Computed properties of Ti8CoRhAl6 (P1)

Ti8CoRhAl6 was derived from Ti4CoAl3 (Cm; itself made from Ti by substitution) by replacing 50% of the Co by Rh in an ordered pattern.

PBEsol: plane-wave DFT (our DFT code), gave the structure
r2SCAN: meta-GGA DFT (VASP), at the PBEsol geometry

Computing times, on virtual CPUs of a shared AMD EPYC server
Method | k-points | One run
PBEsol (our DFT code) | 6×5×4 | 3 min on 1 CPU
r2SCAN (VASP) | 6×5×4 | not given
r2SCAN-L (VASP) | 6×5×4 | not given
One run is the wall time to compute the 16-atom cell from scratch, at fixed geometry with those k-points, plus any analysis of its bands, orbitals and charges, which differs between methods.

The properties listed below are for a state with no moment on Co. The density of states is a broadened average over interpolated bands, and can be 20% or more from the value at the Fermi level itself. The k-mesh alone can make changes of about 3% in the density of states, so its trend here is hardly resolved.

Property | Method and value
Formation energy (eV/atom) | PBEsol gives −0.321
Volume per atom (Å³) | PBEsol gives 15.34
Density of states within 0.4 eV of E_F (states/eV per atom) | PBEsol gives 0.90, r2SCAN gives 0.81

It has no band gap in PBEsol, and the states at the Fermi level are mainly Ti d. The hybrid HSE03 in our DFT code has no result, as its relaxation didn't settle in 14 steps. The hybrid HSE06 in our DFT code has no result, as its relaxation didn't settle in 14 steps.

The crystal is triclinic (P1). Its primitive cell in extended XYZ format, in Å:
16
Lattice="1.5021 5.3358 0.0367 6.0514 -0.0119 -0.0052 -1.5067 0.2955 -7.5948" pbc="T T T"
Al 6 4.506 -3.296
Al 3.07 4.384 -3.384
Al 1.487 3.378 -5.205
Al 4.558 3.305 -5.263
Al 0.048 1.734 -7.11
Al 2.987 1.693 -7.182
Ti 0.102 0.334 -1.531
Ti 2.907 0.374 -1.557
Ti 4.573 2.371 -2.312
Ti 1.473 2.514 -2.255
Ti 0.063 1.132 -4.333
Ti 2.976 1.192 -4.344
Ti 5.985 3.789 -0.333
Ti 3.087 3.774 -0.289
Rh 6.027 5.258 -6.066
Co 3.032 5.218 -6.045